Computed properties of Mn2Ir3Au3 (P-4m2)

Mn2Ir3Au3 was modelled from Mn2Co3Au3 (P-4m2; itself made from Ni3Fe by substitution) by replacing Co by Ir.

We optimised the atoms and lattice with plane-wave PBEsol in VASP, keeping the symmetry. We then ran r2SCAN (GPAW) on the result. For comparison we relaxed it with the machine-learned potential MACE-MPA-0.

Computing times, on virtual CPUs of a shared server
Method | k-points | One run
PBEsol (VASP) | 9×9×5 | not given
r2SCAN (GPAW) | 9×9×5 | 7.4 min on 8 CPUs
MACE-MPA-0 | n/a | under 1 s on 1 CPU
One run is the wall time to compute the 8-atom cell from scratch, at fixed geometry with those k-points, plus any analysis of its bands, orbitals and charges, which differs between methods.

The density of states is a broadened average over interpolated bands, and can be 20% or more from the value at the Fermi level itself. The formation energy's elemental references include antiferromagnetic fcc Mn. Bulk Mn2Ir3Au3 was computed with parallel spins. At its relaxed geometry under PBEsol, one antiparallel start ends about 120 meV per magnetic atom higher, and no other order was tried.

The crystal is tetragonal (P-4m2). Its primitive cell in extended XYZ format, in Å:
8
Lattice="3.9009 0 0 0 3.9009 0 0 0 7.8047" pbc="T T T"
Mn 0 0 0
Mn 0 0 3.902
Ir 1.95 1.95 0
Ir 1.95 0 1.84
Ir 0 1.95 5.965
Au 0 1.95 1.934
Au 1.95 1.95 3.902
Au 1.95 0 5.871

Formation energy (eV/atom): PBEsol gives 0.095, MACE-MPA-0 gives 0.068
Spin moment per atom (μB): PBEsol gives 0.93, r2SCAN gives 1.02
Volume per atom (Å³): PBEsol gives 14.85, MACE-MPA-0 gives 15.57
Bulk modulus (GPa): MACE-MPA-0 gives 184
Density of states at E_F (states/eV per atom): PBEsol gives 0.86, r2SCAN gives 0.72

It has no band gap in PBEsol, and the states at the Fermi level are mainly Ir d.

At 0 K, MACE-MPA-0 finds no imaginary vibration in a supercell of 32 atoms. In PBEsol it is unstable against its elements.